Relaxed structures: BaGa2GeO6

The Ga and Ge atoms of BaGa2GeO6 were arranged in different patterns on the sites that they share. All patterns used one cell of 20 atoms with 6 of these sites, and the atoms and the lattice relaxed.

BaGa2GeO6 (R-3), R-3 order with 67% unlike pairs, relaxed in HSE06 (VASP):
{"group": "R-3", "cell": {"a": 5.052, "c": 18.722}, "sites": [["Ba", "3a", 0, 0, 0], ["Ga", "6c", 0, 0, 0.1761], ["Ge", "3b", 0, 0, 0.5], ["O", "18f", 0.0075, 0.3237, 0.5544]]}

BaGa2GeO6 (R-3), R-3 order with 67% unlike pairs, relaxed in PBEsol (VASP):
{"group": "R-3", "cell": {"a": 5.063, "c": 18.627}, "sites": [["Ba", "3a", 0, 0, 0], ["Ga", "6c", 0, 0, 0.1761], ["Ge", "3b", 0, 0, 0.5], ["O", "18f", 0.0078, 0.6832, 0.5553]]}

BaGa2GeO6 (R-3), R-3 order with 67% unlike pairs, relaxed in r2SCAN (VASP):
{"group": "R-3", "cell": {"a": 5.059, "c": 18.806}, "sites": [["Ba", "3a", 0, 0, 0], ["Ga", "6c", 0, 0, 0.1755], ["Ge", "3b", 0, 0, 0.5], ["O", "18f", 0.0075, 0.3241, 0.5544]]}

BaGa2GeO6 (R3), R3 order with 67% unlike pairs, relaxed in HSE06 (VASP):
{"group": "R3", "cell": {"a": 5.057, "c": 18.883}, "sites": [["Ba", "3a", 0, 0, 0.9982], ["Ga", "3a", 0, 0, 0.5008], ["Ga", "3a", 0, 0, 0.8245], ["Ge", "3a", 0, 0, 0.1731], ["O", "9b", 0.0038, 0.3174, 0.1134], ["O", "9b", 0.0112, 0.6702, 0.8878]]}

BaGa2GeO6 (R3), R3 order with 67% unlike pairs, relaxed in PBEsol (VASP):
{"group": "R3", "cell": {"a": 5.067, "c": 18.79}, "sites": [["Ba", "3a", 0, 0, 0.0019], ["Ga", "3a", 0, 0, 0.1756], ["Ga", "3a", 0, 0, 0.4992], ["Ge", "3a", 0, 0, 0.8267], ["O", "9b", 0.0034, 0.6765, 0.7779], ["O", "9b", 0.0191, 0.3482, 0.5543]]}

BaGa2GeO6 (R3), R3 order with 67% unlike pairs, relaxed in r2SCAN (VASP):
{"group": "R3", "cell": {"a": 5.063, "c": 18.966}, "sites": [["Ba", "3a", 0, 0, 0.9982], ["Ga", "3a", 0, 0, 0.5007], ["Ga", "3a", 0, 0, 0.825], ["Ge", "3a", 0, 0, 0.1729], ["O", "9b", 0.004, 0.3183, 0.1132], ["O", "9b", 0.0105, 0.67, 0.8878]]}

BaGa2GeO6 (R-3), R-3 order with 33% unlike pairs, relaxed in HSE06 (VASP):
{"group": "R-3", "cell": {"a": 5.06, "c": 38.816}, "sites": [["Ba", "6c", 0, 0, 0.2412], ["Ga", "3a", 0, 0, 0], ["Ga", "3b", 0, 0, 0.5], ["Ga", "6c", 0, 0, 0.1608], ["Ge", "6c", 0, 0, 0.3349], ["O", "18f", 0.0028, 0.341, 0.8608], ["O", "18f", 0.0033, 0.6551, 0.9749]]}

BaGa2GeO6 (R-3), R-3 order with 33% unlike pairs, relaxed in PBEsol (VASP):
{"group": "R-3", "cell": {"a": 5.072, "c": 38.523}, "sites": [["Ba", "6c", 0, 0, 0.2415], ["Ga", "3a", 0, 0, 0], ["Ga", "3b", 0, 0, 0.5], ["Ga", "6c", 0, 0, 0.1608], ["Ge", "6c", 0, 0, 0.335], ["O", "18f", 0.0023, 0.341, 0.8612], ["O", "18f", 0.0037, 0.6563, 0.9743]]}

BaGa2GeO6 (R-3), R-3 order with 33% unlike pairs, relaxed in r2SCAN (VASP):
{"group": "R-3", "cell": {"a": 5.066, "c": 38.848}, "sites": [["Ba", "6c", 0, 0, 0.2584], ["Ga", "3a", 0, 0, 0], ["Ga", "3b", 0, 0, 0.5], ["Ga", "6c", 0, 0, 0.3388], ["Ge", "6c", 0, 0, 0.1651], ["O", "18f", 0.0024, 0.6616, 0.3608], ["O", "18f", 0.0033, 0.3475, 0.4747]]}

BaGa2GeO6 (R3), R3 order with 33% unlike pairs, relaxed in PBEsol (VASP):
{"group": "R3", "cell": {"a": 5.071, "c": 38.38}, "sites": [["Ba", "3a", 0, 0, 0.0079], ["Ba", "3a", 0, 0, 0.4915], ["Ga", "3a", 0, 0, 0.0889], ["Ga", "3a", 0, 0, 0.4105], ["Ga", "3a", 0, 0, 0.7497], ["Ga", "3a", 0, 0, 0.9144], ["Ge", "3a", 0, 0, 0.2505], ["Ge", "3a", 0, 0, 0.5855], ["O", "9b", 0.0016, 0.3424, 0.9429], ["O", "9b", 0.0022, 0.341, 0.1111], ["O", "9b", 0.0079, 0.672, 0.7218], ["O", "9b", 0.0165, 0.6811, 0.2246]]}

BaGa2GeO6 (R3), R3 order with 33% unlike pairs, relaxed in r2SCAN (VASP):
{"group": "R3", "cell": {"a": 5.066, "c": 38.724}, "sites": [["Ba", "3a", 0, 0, 0.5085], ["Ba", "3a", 0, 0, 0.9921], ["Ga", "3a", 0, 0, 0.0854], ["Ga", "3a", 0, 0, 0.2503], ["Ga", "3a", 0, 0, 0.5891], ["Ga", "3a", 0, 0, 0.9114], ["Ge", "3a", 0, 0, 0.4147], ["Ge", "3a", 0, 0, 0.7495], ["O", "9b", 0.0018, 0.6521, 0.1083], ["O", "9b", 0.0026, 0.6616, 0.6111], ["O", "9b", 0.0075, 0.3356, 0.2226], ["O", "9b", 0.0096, 0.3347, 0.3909]]}
